Relaxed structures: InGaTe2

Biaxial strain was applied to InGaTe2 in the (001) plane. Positive strain is tensile. Indices refer to the conventional cell of the ordered crystal (I222). On the tetragonal axes of the simpler crystal in which Ga and In aren't told apart, (001) is of the type {100}. The atoms and the rest of the lattice relaxed, so that the only stress is the imposed one.

InGaTe2 (I222), -1.2% biaxial strain in the (001) plane, relaxed in PBEsol (GPAW):
{"group": "I222", "cell": {"a": 6.748, "b": 8.009, "c": 8.23}, "sites": [["Ga", "2a", 0, 0, 0], ["Ga", "2d", 0, 0.5, 0], ["In", "2b", 0, 0.5, 0.5], ["In", "2c", 0, 0, 0.5], ["Te", "8k", 0.2333, 0.3103, 0.8152]]}

InGaTe2 (I222), +1.2% biaxial strain in the (001) plane, relaxed in PBEsol (GPAW):
{"group": "I222", "cell": {"a": 6.911, "b": 8.076, "c": 8.204}, "sites": [["Ga", "2a", 0, 0, 0], ["Ga", "2c", 0, 0, 0.5], ["In", "2b", 0, 0.5, 0.5], ["In", "2d", 0, 0.5, 0], ["Te", "8k", 0.2336, 0.1844, 0.3142]]}

InGaTe2 (I222), +2.4% biaxial strain in the (001) plane, relaxed in PBEsol (GPAW):
{"group": "I222", "cell": {"a": 6.993, "b": 8.005, "c": 8.301}, "sites": [["Ga", "2a", 0, 0, 0], ["Ga", "2c", 0, 0, 0.5], ["In", "2b", 0, 0.5, 0.5], ["In", "2d", 0, 0.5, 0], ["Te", "8k", 0.2338, 0.1843, 0.3164]]}

InGaTe2 (I222), +2.4% biaxial strain in the (001) plane, other dimensions held, relaxed in PBEsol (GPAW):
{"group": "I222", "cell": {"a": 6.993, "b": 8.149, "c": 8.301}, "sites": [["Ga", "2a", 0, 0, 0], ["Ga", "2c", 0, 0, 0.5], ["In", "2b", 0, 0.5, 0.5], ["In", "2d", 0, 0.5, 0], ["Te", "8k", 0.2336, 0.1821, 0.317]]}
